Tetragonal TaVPd2Si4 from first principles

TaVPd2Si4 was derived from TiVNi2Si4 (Pmm2; itself made from TiSi by substitution) by replacing Ni by Pd, then replacing Ti by Ta.

The geometry is from r2SCAN (our DFT code, 500 eV cutoff) under symmetry constraints. Values from the hybrid HSE06 (our DFT code), PBEsol (our DFT code) and the machine-learned potential PET-MAD-S 1.6 follow a separate relaxation.

Computing times, on virtual CPUs of a shared AMD EPYC server
Method | k-points | One run
r2SCAN (our DFT code) | 9×6×9 | 45 s on 1 CPU
r2SCAN (VASP) | 9×6×9 | not given
PBEsol (our DFT code) | 9×6×9 | 31 s on 1 CPU
LAK (VASP) | 9×6×9 | not given
HSE06 (our DFT code) | 7×5×7 | 46 s on 4 CPUs
PET-MAD-S 1.6 | n/a | under 1 s on 1 CPU
PBEsol+DMFT (w2dynamics) | 10×10×6 | not given
One run is the wall time to compute the 8-atom cell from scratch, at fixed geometry with those k-points, plus any analysis of its bands, orbitals and charges, which differs between methods. DMFT's k-points and times are for primitive cells, which can have fewer atoms, and one run covers its bands and all the iterations of its loop.

A machine-learned potential finds that this structure, once disturbed, distorts and gains at least 15 meV per atom. HSE06 tends to make a metal's bands too wide and its moments too large, so a GGA is often nearer to measurement. The density of states is a broadened average over interpolated bands, and can be 20% or more from the value at the Fermi level itself.

Property | r2SCAN | HSE06 | PBEsol | PET-MAD-S 1.6
Formation energy (eV/atom) | −0.285 | −0.395 | −0.425 | −0.311
Volume per atom (Å³) | 13.79 | 13.73 | 13.67 | 13.72
Bulk modulus (GPa) | n/a | 190 | 190 | 168
Density of states at E_F (states/eV per atom) | 0.51 | 0.30 | 0.53 | n/a
Shear modulus (GPa) | n/a | 22 | 31 | 51
Highest phonon at Γ (cm⁻¹) | 350 | 362 | 351 | 318

It has no band gap in r2SCAN. It has none in HSE06 either. LAK in the program VASP disagrees on the formation energy, giving −0.141 eV/atom. Dynamical mean-field theory (PBEsol+DMFT in w2dynamics; U = 4.9 eV and J = 0.64 eV on V d) describes the paramagnet at 600 K. Such results depend on U and J. The paramagnet is a Fermi liquid. It has a mass enhancement of 1.1 and no large unscreened d moment.

At 0 K, r2SCAN finds no imaginary vibration at the zone centre, though N12 in the program VASP finds almost no stiffness against one strain.

The crystal is tetragonal, P4/mmm (No. 123), with a = 4.136 Å, c = 6.449 Å. Its sites are Si 4i (0, 1/2, 0.269); Ta 1c (1/2, 1/2, 0); V 1d (1/2, 1/2, 1/2); Pd 1b (0, 0, 1/2), 1a (0, 0, 0).